Relaxed structures: MoAl5

Films of MoAl5 with (10-10) faces were cut to different thicknesses. Each has the bulk's composition, and bare surfaces. The in-plane lattice was held at the bulk's, and all atoms relaxed.

The (10-10) surface of MoAl5 (P6322), 4.2 Å film, relaxed in r2SCAN (VASP):
12
Lattice="4.8693 0 0 0 8.8252 0 0 0 15.8575" pbc="T T F"
Al 3.406 4.425 6.502
Al 0 6.619 6.457
Al 1.463 8.812 6.502
Mo 0 2.206 6.808
Al 2.435 2.206 7.826
Al 3.946 0 7.929
Al 0.924 4.413 7.929
Al 2.435 6.619 8.031
Mo 0 6.619 9.049
Al 1.463 0.013 9.356
Al 0 2.206 9.4
Al 3.406 4.4 9.356

The (10-10) surface of MoAl5 (P6322), 8.5 Å film, relaxed in r2SCAN (VASP):
24
Lattice="4.8693 0 0 0 8.8252 0 0 0 20.0832" pbc="T T F"
Al 1.511 0.014 6.527
Al 3.359 4.398 6.527
Al 0 6.619 6.533
Mo 0 2.206 6.777
Al 4.01 0.001 7.888
Al 2.435 2.206 7.891
Al 0.859 4.412 7.888
Al 2.435 6.619 7.945
Mo 0 6.619 9.303
Al 1.543 0.019 9.366
Al 0 2.206 9.372
Al 3.327 4.394 9.366
Al 0.892 4.431 10.717
Al 2.435 6.619 10.711
Al 3.977 8.806 10.717
Mo 2.435 2.206 10.781
Al 0 2.206 12.138
Al 1.575 -0.001 12.195
Al 3.294 4.413 12.195
Al 0 6.619 12.192
Mo 2.435 6.619 13.306
Al 2.435 2.206 13.55
Al 0.924 4.427 13.556
Al 3.945 8.811 13.556

The (10-10) surface of MoAl5 (P6322), 12.7 Å film, relaxed in r2SCAN (VASP):
36
Lattice="4.8693 0 0 0 8.8252 0 0 0 24.309" pbc="T T F"
Al 1.502 0.008 6.53
Al 3.367 4.405 6.53
Al 0 6.619 6.536
Mo 0 2.206 6.792
Al 2.435 2.206 7.894
Al 0.857 4.414 7.901
Al 4.012 8.824 7.901
Al 2.435 6.619 7.952
Mo 0 6.619 9.335
Al 1.563 0.016 9.364
Al 0 2.206 9.377
Al 3.306 4.396 9.364
Al 0.843 4.421 10.735
Al 2.435 6.619 10.741
Al 4.026 8.817 10.735
Mo 2.435 2.206 10.775
Al 1.63 0 12.154
Al 0 2.206 12.155
Al 3.239 4.413 12.154
Al 0 6.619 12.154
Mo 2.435 6.619 13.534
Al 4.026 0.008 13.574
Al 2.435 2.206 13.568
Al 0.843 4.404 13.574
Al 3.306 4.429 14.945
Al 0 6.619 14.932
Al 1.563 8.809 14.945
Mo 0 2.206 14.973
Al 4.012 0.001 16.408
Al 2.435 2.206 16.357
Al 0.857 4.411 16.408
Al 2.435 6.619 16.415
Mo 0 6.619 17.516
Al 0 2.206 17.773
Al 3.367 4.421 17.779
Al 1.502 8.817 17.779
